YCuCoP2 (I-4m2)

The starting structure is that of LaNi2P2 (I4/mmm), with La replaced by Y and Ni replaced by equal parts of Co and Cu in one ordered arrangement.

GPAW relaxed the cell in PBE, with GPAW's PBE PAW data sets, plane waves to 650 eV, Gaussian smearing of 0.1 eV. A copy was also relaxed with the machine-learned potential MACE-MPA-0.

Computing times, on virtual CPUs of a shared server
Method | k-points | One run
PBE (GPAW) | 10×10×10 | 3.3 min on 2 CPUs
MACE-MPA-0 | n/a | under 1 s on 1 CPU
One run is the wall time to compute the 5-atom cell from scratch, at fixed geometry with those k-points, plus any analysis of its bands, orbitals and charges, which differs between methods.

The density of states is a broadened average over interpolated bands, and can be 20% or more from the value at the Fermi level itself. The properties listed below are for a state with no moment on Co. The formation energy's elemental references include orthorhombic P.

The crystal is tetragonal (I-4m2). Its primitive cell in JSON:
{"lattice_angstrom": [[0.0, -3.8651, 0.0], [-3.8651, 0.0, 0.0], [1.9326, -1.9326, -4.843]], "species": ["P", "P", "Co", "Cu", "Y"], "fractional": [[0.6214, 0.3786, 0.7572], [0.3786, 0.6214, 0.2428], [0.25, 0.25, 0.5], [0.75, 0.75, 0.5], [0.0, 0.0, 0.0]]}

Property | Method and value
Formation energy (eV/atom) | PBE gives −0.818, MACE-MPA-0 gives −0.801
Volume per atom (Å³) | PBE gives 14.47, MACE-MPA-0 gives 14.45
Bulk modulus (GPa) | PBE gives 135, MACE-MPA-0 gives 100
Density of states at E_F (states/eV per atom) | PBE gives 0.35
Shear modulus (GPa) | PBE gives 74, MACE-MPA-0 gives 55
Highest phonon at Γ (cm⁻¹) | PBE gives 364, MACE-MPA-0 gives 287

It has no band gap in PBE.

At 0 K, PBE finds no imaginary vibration at the zone centre.